Relaxed structures: Co3InPbS2

In Co3InPbS2, one In atom in 4 was replaced by Zn or Ga. All runs used one cell of 28 atoms, in which the atoms and the lattice relaxed.

Zn substituting for In in Co3InPbS2 (R-3m), 1 in 4, relaxed in PBEsol (VASP):
{"group": "R-3m", "cell": {"a": 10.563, "c": 13.379}, "sites": [["Co", "18f", 0, 0.2506, 0], ["Co", "18h", 0.0827, 0.1655, 0.6652], ["In", "9d", 0, 0.5, 0.5], ["Pb", "3a", 0, 0, 0], ["Pb", "9e", 0, 0.5, 0], ["S", "6c", 0, 0, 0.2223], ["S", "18h", 0.0015, 0.5008, 0.2211], ["Zn", "3b", 0, 0, 0.5]]}

Ga substituting for In in Co3InPbS2 (R-3m), 1 in 4, relaxed in PBEsol (VASP):
{"group": "R-3m", "cell": {"a": 10.58, "c": 13.33}, "sites": [["Co", "18f", 0, 0.2504, 0], ["Co", "18h", 0.0821, 0.1642, 0.6595], ["Ga", "3b", 0, 0, 0.5], ["In", "9d", 0, 0.5, 0.5], ["Pb", "3a", 0, 0, 0], ["Pb", "9e", 0, 0.5, 0], ["S", "6c", 0, 0, 0.226], ["S", "18h", 0.0027, 0.5013, 0.7803]]}
